Crystal record: VCoGe2 (P4/nmm)

This crystal was derived from HfCoGe2 (P4/nmm) by replacing Hf by V.

How was it computed?
Structure relaxed by r2SCAN in our DFT code. Relaxed separately: the hybrid HSEsol (our DFT code), PBEsol (our DFT code) and the machine-learned potential SevenNet-0.

Computing times, on virtual CPUs of a shared AMD EPYC server
Method | k-points | One run
r2SCAN (our DFT code) | 10×10×4 | 54 s on 1 CPU
PBEsol (our DFT code) | 10×10×4 | 35 s on 1 CPU
r2SCAN (our DFT code, second run) | 10×10×4 | 41 s on 1 CPU
HSEsol (our DFT code) | 8×8×3 | 61 s on 4 CPUs
SevenNet-0 | n/a | under 1 s on 1 CPU
One run is the wall time to compute the 8-atom cell from scratch, at fixed geometry with those k-points, plus any analysis of its bands, orbitals and charges, which differs between methods.

The properties listed below are for a state with no moment on Co. HSEsol tends to make a metal's bands too wide and its moments too large, so a GGA is often nearer to measurement. HSEsol is HSE06's screened hybrid on PBEsol in place of PBE. The density of states is a broadened average over interpolated bands, and can be 20% or more from the value at the Fermi level itself.

What does the calculation predict?
Property | r2SCAN | HSEsol | PBEsol | SevenNet-0
Formation energy (eV/atom) | −0.081 | n/a | −0.235 | −0.233
Volume per atom (Å³) | 13.44 | 12.90 | 13.23 | 13.82
Bulk modulus (GPa) | 156 | n/a | 161 | 135
Density of states at E_F (states/eV per atom) | 0.70 | 0.40 | 0.75 | n/a
Shear modulus (GPa) | 92 | n/a | 91 | 27
Debye temperature from elasticity (K) | 475 | n/a | 472 | 262
Highest phonon at Γ (cm⁻¹) | n/a | n/a | 324 | 278

It has no band gap in r2SCAN, and the states at the Fermi level are mainly V d and Co d. It has none in HSEsol either. VdW-DF2 in the program VASP disagrees on the formation energy, giving 0.092 eV/atom.

What is known of its stability?
At 0 K, PBEsol finds no imaginary vibration at the zone centre.

Where are the atoms?
The crystal is tetragonal (P4/nmm). Its primitive cell in POSCAR format:
VCoGe2
1.0
3.63 0 0
0 3.63 0
0 0 8.1612
Co Ge V
2 4 2
Direct
0 0 0
0.5 0.5 0
0 0 0.5
0.5 0.5 0.5
0.5 0 0.8229
0 0.5 0.1771
0.5 0 0.26
0 0.5 0.74